Relaxed structures: YScN2

One point defect at a time was put into YScN2: N vacancy (next to 3 Sc and 3 Y); Y vacancy (site 1 of 2). The perfect cell has 48 atoms. Its lattice was held, and the atoms relaxed.

A neutral N vacancy (next to 3 Sc and 3 Y) in YScN2 (P-3m1), 48-atom cell, spin-polarized, relaxed in r2SCAN:
{"group": "P3m1", "cell": {"a": 6.65, "c": 16.29}, "sites": [["N", "1a", 0, 0, 0.2658], ["N", "1b", "1/3", "2/3", 0.4234], ["N", "1b", "1/3", "2/3", 0.9091], ["N", "1c", "2/3", "1/3", 0.0878], ["N", "1c", "2/3", "1/3", 0.5802], ["N", "3d", 0.0002, 0.5001, 0.2655], ["N", "3d", 0.1652, 0.3304, 0.5796], ["N", "3d", 0.1669, 0.3339, 0.0882], ["N", "3d", 0.3317, 0.1658, 0.9108], ["N", "3d", 0.3346, 0.1673, 0.4225], ["N", "3d", 0.5001, 0.0003, 0.7349], ["Sc", "1a", 0, 0, 0.5006], ["Sc", "1b", "1/3", "2/3", 0.6572], ["Sc", "1c", "2/3", "1/3", 0.343], ["Sc", "3d", 0.0033, 0.5016, 0.4974], ["Sc", "3d", 0.1659, 0.3318, 0.3426], ["Sc", "3d", 0.3464, 0.1732, 0.6526], ["Y", "1a", 0, 0, 0.0007], ["Y", "1b", "1/3", "2/3", 0.1772], ["Y", "1c", "2/3", "1/3", 0.8228], ["Y", "3d", 0.1694, 0.3388, 0.8263], ["Y", "3d", 0.3333, 0.1666, 0.1771], ["Y", "3d", 0.5006, 0.0013, 0.0017]]}

A neutral N vacancy (next to 3 Sc and 3 Y) in YScN2 (P-3m1), 48-atom cell, spin-polarized, relaxed in PBEsol:
{"group": "P3m1", "cell": {"a": 6.603, "c": 16.16}, "sites": [["N", "1a", 0, 0, 0.2661], ["N", "1b", "1/3", "2/3", 0.4237], ["N", "1b", "1/3", "2/3", 0.9084], ["N", "1c", "2/3", "1/3", 0.0877], ["N", "1c", "2/3", "1/3", 0.5802], ["N", "3d", 0.0002, 0.5001, 0.2658], ["N", "3d", 0.165, 0.3299, 0.5798], ["N", "3d", 0.167, 0.334, 0.0882], ["N", "3d", 0.3315, 0.1657, 0.9107], ["N", "3d", 0.3347, 0.1674, 0.4227], ["N", "3d", 0.5002, 0.0003, 0.7347], ["Sc", "1a", 0, 0, 0.5005], ["Sc", "1b", "1/3", "2/3", 0.6571], ["Sc", "1c", "2/3", "1/3", 0.343], ["Sc", "3d", 0.0034, 0.5017, 0.4972], ["Sc", "3d", 0.1659, 0.3317, 0.3426], ["Sc", "3d", 0.3471, 0.1735, 0.6522], ["Y", "1a", 0, 0, 0.0008], ["Y", "1b", "1/3", "2/3", 0.1773], ["Y", "1c", "2/3", "1/3", 0.8227], ["Y", "3d", 0.1694, 0.3389, 0.8263], ["Y", "3d", 0.3333, 0.1666, 0.1772], ["Y", "3d", 0.5007, 0.0013, 0.0018]]}

A neutral Y vacancy (site 1 of 2) in YScN2 (P-3m1), 48-atom cell, spin-polarized, relaxed in r2SCAN:
{"group": "P-3m1", "cell": {"a": 6.65, "c": 16.29}, "sites": [["N", "2c", 0, 0, 0.2647], ["N", "2d", "1/3", "2/3", 0.4223], ["N", "2d", "1/3", "2/3", 0.9127], ["N", "6i", 0.003, 0.5015, 0.7329], ["N", "6i", 0.166, 0.332, 0.5778], ["N", "6i", 0.1764, 0.3527, 0.0946], ["Sc", "1b", 0, 0, 0.5], ["Sc", "2d", "1/3", "2/3", 0.6578], ["Sc", "3f", 0, 0.5, 0.5], ["Sc", "6i", 0.1657, 0.3314, 0.3437], ["Y", "2d", "1/3", "2/3", 0.1811], ["Y", "3e", 0, 0.5, 0], ["Y", "6i", 0.165, 0.3301, 0.8264]]}

A neutral Y vacancy (site 1 of 2) in YScN2 (P-3m1), 48-atom cell, spin-polarized, relaxed in PBEsol (doubtful):
{"group": "P-3m1", "cell": {"a": 6.603, "c": 16.16}, "sites": [["N", "2c", 0, 0, 0.2652], ["N", "2d", "1/3", "2/3", 0.4225], ["N", "2d", "1/3", "2/3", 0.9127], ["N", "6i", 0.0034, 0.5017, 0.7319], ["N", "6i", 0.166, 0.332, 0.5775], ["N", "6i", 0.1762, 0.3525, 0.0949], ["Sc", "1b", 0, 0, 0.5], ["Sc", "2d", "1/3", "2/3", 0.6582], ["Sc", "3f", 0, 0.5, 0.5], ["Sc", "6i", 0.166, 0.332, 0.3432], ["Y", "2d", "1/3", "2/3", 0.1796], ["Y", "3e", 0, 0.5, 0], ["Y", "6i", 0.1645, 0.3291, 0.8273]]}
